Relaxed structures: PuGe2

A uniaxial stress strained PuGe2 along [001]. Positive strain is tensile. The atoms and the rest of the lattice relaxed, so that the only stress is the imposed one.

PuGe2 (C2/c), spin-polarized, relaxed in PBEsol (doubtful: the cell's symmetry or starting geometry may have kept it from a lower structure):
{"group": "C2/c", "cell": {"a": 5.597, "b": 5.593, "c": 8.321, "beta": 109.55}, "sites": [["Ge", "8f", 0.0799, 0.3729, 0.9099], ["Pu", "4e", 0, 0.1247, 0.25]]}

PuGe2 (C2/c), spin-polarized, relaxed in r2SCAN:
{"group": "C2/c", "cell": {"a": 5.727, "b": 5.729, "c": 8.453, "beta": 109.04}, "sites": [["Ge", "8f", 0.0767, 0.369, 0.9113], ["Pu", "4e", 0, 0.1227, 0.25]]}

PuGe2 (C2/c), +0.75% uniaxial strain along [001], spin-polarized, relaxed in PBEsol (doubtful: the cells may differ in a second way, such as a distortion that only some of them made, so their differences needn't come from the stated change):
{"group": "C2/c", "cell": {"a": 5.599, "b": 5.596, "c": 8.261, "beta": 108.48}, "sites": [["Ge", "8f", 0.0648, 0.359, 0.9104], ["Pu", "4e", 0, 0.1354, 0.25]]}

PuGe2 (C2/c), +1.5% uniaxial strain along [001], spin-polarized, relaxed in PBEsol (doubtful: the cells may differ in a second way, such as a distortion that only some of them made, so their differences needn't come from the stated change):
{"group": "C2/c", "cell": {"a": 5.589, "b": 5.583, "c": 8.298, "beta": 108.06}, "sites": [["Ge", "8f", 0.0649, 0.3588, 0.9102], ["Pu", "4e", 0, 0.1359, 0.25]]}

PuGe2 (C2/c), +2.25% uniaxial strain along [001], spin-polarized, relaxed in PBEsol (doubtful: the cells may differ in a second way, such as a distortion that only some of them made, so their differences needn't come from the stated change):
{"group": "C2/c", "cell": {"a": 5.579, "b": 5.571, "c": 8.333, "beta": 107.64}, "sites": [["Ge", "8f", 0.0647, 0.3582, 0.91], ["Pu", "4e", 0, 0.1365, 0.25]]}

PuGe2 (C2/c), +2.25% uniaxial strain along [001], other dimensions held, spin-polarized, relaxed in PBEsol (doubtful: the cells may differ in a second way, such as a distortion that only some of them made, so their differences needn't come from the stated change):
{"group": "C2/c", "cell": {"a": 5.611, "b": 5.593, "c": 8.442, "beta": 108.7}, "sites": [["Ge", "8f", 0.071, 0.3666, 0.9095], ["Pu", "4e", 0, 0.1321, 0.25]]}
